Relaxed structures: H2NiO2

One point defect at a time was put into strained H2NiO2: H vacancy; O vacancy; Ni vacancy. The perfect cell has 45 atoms. Its lattice was held, and the atoms relaxed.

H2NiO2 (P-3m1), under +0.75% of biaxial strain in the (0001) plane, spin-polarized, relaxed in rev-vdW-DF2 (VASP):
{"group": "P-3m1", "cell": {"a": 3.166, "c": 4.416}, "sites": [["H", "2d", "1/3", "2/3", 0.5543], ["Ni", "1a", 0, 0, 0], ["O", "2d", "1/3", "2/3", 0.7763]]}

A neutral H vacancy in H2NiO2 (P-3m1), under +0.75% of biaxial strain in the (0001) plane, 45-atom cell, spin-polarized, relaxed in rev-vdW-DF2 (VASP):
{"group": "R3m", "cell": {"a": 9.499, "c": 13.249}, "sites": [["H", "3a", 0, 0, 0.4078], ["H", "3a", 0, 0, 0.7371], ["H", "9b", 0.1687, 0.0843, 0.0347], ["H", "9b", 0.2184, 0.4368, 0.3679], ["H", "9b", 0.2207, 0.4414, 0.0386], ["H", "18c", 0.0176, 0.3405, 0.742], ["Ni", "9b", 0.1075, 0.215, 0.2218], ["Ni", "9b", 0.11, 0.555, 0.2219], ["Ni", "9b", 0.1105, 0.221, 0.8883], ["O", "3a", 0, 0, 0.1511], ["O", "3a", 0, 0, 0.4818], ["O", "3a", 0, 0, 0.811], ["O", "9b", 0.2148, 0.1074, 0.9656], ["O", "9b", 0.2202, 0.4404, 0.2938], ["O", "9b", 0.2217, 0.4434, 0.9646], ["O", "18c", 0.0023, 0.3352, 0.8155]]}

A neutral O vacancy in H2NiO2 (P-3m1), under +0.75% of biaxial strain in the (0001) plane, 45-atom cell, spin-polarized, relaxed in rev-vdW-DF2 (VASP):
{"group": "R3m", "cell": {"a": 9.499, "c": 13.249}, "sites": [["H", "3a", 0, 0, 0.153], ["H", "3a", 0, 0, 0.4066], ["H", "3a", 0, 0, 0.7352], ["H", "9b", 0.189, 0.0945, 0.0334], ["H", "9b", 0.2193, 0.4387, 0.3676], ["H", "9b", 0.2221, 0.4441, 0.037], ["H", "18c", 0.0114, 0.3382, 0.7394], ["Ni", "9b", 0.1069, 0.2139, 0.2214], ["Ni", "9b", 0.1102, 0.5551, 0.2208], ["Ni", "9b", 0.1106, 0.2213, 0.8858], ["O", "3a", 0, 0, 0.4806], ["O", "3a", 0, 0, 0.8091], ["O", "9b", 0.2176, 0.1088, 0.9614], ["O", "9b", 0.2206, 0.4413, 0.2936], ["O", "9b", 0.2221, 0.1111, 0.2962], ["O", "18c", 0, 0.3304, 0.1466]]}

A neutral Ni vacancy in H2NiO2 (P-3m1), under +0.75% of biaxial strain in the (0001) plane, 45-atom cell, spin-polarized, relaxed in rev-vdW-DF2 (VASP):
44
Lattice="-4.7497 2.7422 -4.4164 0 -5.4845 -4.4164 -4.7497 -2.7422 4.4164" pbc="T T T"
H -6.175 -3.508 -6.437
H -3.177 -3.484 -6.365
H -4.482 -1.132 -6.363
O -6.306 -3.639 -5.472
O -3.208 -3.652 -5.397
O -4.671 -0.989 -5.409
Ni -3.16 -5.486 -4.398
Ni -4.773 -2.755 -4.427
H -8.609 -4.936 -3.587
O -4.767 -4.543 -3.46
O -1.641 -4.455 -3.459
O -6.38 -1.727 -3.529
O -4.754 0.75 -3.521
O -7.75 -4.488 -3.412
O -2.962 -1.893 -3.343
H -6.747 -1.584 -2.599
H -4.843 -4.403 -2.49
H -1.888 -4.272 -2.524
H -2.496 -1.526 -2.538
H -4.778 0.602 -2.55
H -4.855 -6.179 -1.974
H -6.763 -4.013 -1.9
H -3.227 -3.17 -1.93
H -4.692 -1.15 -1.909
O -7.599 -1.137 -1.159
H -8.438 -0.642 -1.245
O -4.806 -6.359 -1.009
O -6.352 -3.862 -1.002
O -3.119 -3.54 -1.015
O -1.691 -1.035 -1.01
O -4.709 -0.965 -0.944
H -0.934 -0.508 -0.666
Ni -3.166 -5.505 -0.093
Ni -6.313 -5.532 -0.016
Ni -7.876 -2.811 -0.017
Ni -4.717 -2.758 0.047
Ni -1.583 -2.733 -0.025
Ni -6.317 -0.033 -0.034
O -4.702 -4.593 0.916
O -6.322 -1.915 0.972
O -3.163 -1.812 1.015
H -4.715 -4.634 1.895
H -6.331 -2.08 1.94
H -3.082 -1.861 1.991
